Relaxed structures: In5As3Sb2

The amount of Hg in In5As3Sb2 was varied, by putting it in place of one In atom (site 2 of 5) in cells of 30, 20 and 10 atoms. In each cell the atoms and the lattice relaxed.

Hg substituting for In (site 2 of 5) in In5As3Sb2 (Cm), 6.67% Hg, relaxed in PBE (VASP):
30
Lattice="-7.4754 -6.7147 -0.011 -7.4754 6.7147 -0.011 5.4226 0 -9.6188" pbc="T T T"
Sb -2.069 -2.229 -9.617
Sb -9.513 0 -9.619
Sb -2.069 2.229 -9.617
In -1.264 -4.459 -8.041
In -1.265 0 -8.032
In -1.264 4.459 -8.041
As -6.11 -2.233 -7.584
As 1.388 0 -7.595
As -6.11 2.233 -7.584
In -5.389 -4.464 -6.273
Hg -5.347 0 -6.26
In -5.389 4.464 -6.273
As -2.717 -4.475 -5.775
As -2.705 0 -5.786
As -2.717 4.475 -5.775
In -1.965 -2.222 -4.463
In -1.965 2.222 -4.463
In -9.462 0 -4.432
As -6.803 -4.464 -3.96
As -6.831 0 -3.989
As -6.803 4.464 -3.96
In -6.238 -2.205 -2.578
In 1.248 0 -2.566
In -6.238 2.205 -2.578
Sb -3.443 -2.231 -1.993
Sb -10.928 0 -1.962
Sb -3.443 2.231 -1.993
In -2.805 0 -0.351
In -10.32 -2.257 -0.333
In -10.32 2.257 -0.333

Hg substituting for In (site 2 of 5) in In5As3Sb2 (Cm), 10% Hg, relaxed in PBE (VASP):
20
Lattice="-7.4865 2.2185 -0.0047 0.0042 8.8879 0.0176 -2.0547 -2.2417 -9.686" pbc="T T T"
Sb -2.066 -2.225 -9.669
In -8.756 6.627 -8.07
In -8.731 2.211 -8.049
As -6.099 2.197 -7.64
As -6.124 6.668 -7.624
Hg -5.35 -0.019 -6.268
In -5.403 4.431 -6.309
As -2.704 -0.008 -5.815
As -2.722 4.435 -5.804
In -1.964 2.197 -4.468
In -1.955 6.665 -4.458
As -6.806 4.435 -3.981
As -6.816 8.88 -3.984
In -6.25 2.19 -2.576
In -6.247 6.672 -2.58
Sb -3.448 2.213 -1.992
Sb -3.452 6.672 -2.001
In -2.847 4.448 -0.32
In -2.837 8.87 -0.289
Sb -0.023 4.433 0.001

Hg substituting for In (site 2 of 5) in In5As3Sb2 (Cm), 20% Hg, relaxed in PBE (VASP):
10
Lattice="0 -4.4409 0 -7.486 2.2204 -0.0088 -2.0529 2.2204 -9.6697" pbc="T T T"
Sb -2.08 2.22 -9.652
In -8.738 2.22 -8.049
As -6.11 2.22 -7.635
Hg -5.367 0 -6.296
As -2.711 0 -5.8
In -1.945 -2.22 -4.473
As -6.799 0 -3.987
In -6.268 2.22 -2.58
Sb -3.458 -2.22 -2.013
In -2.862 0 -0.324
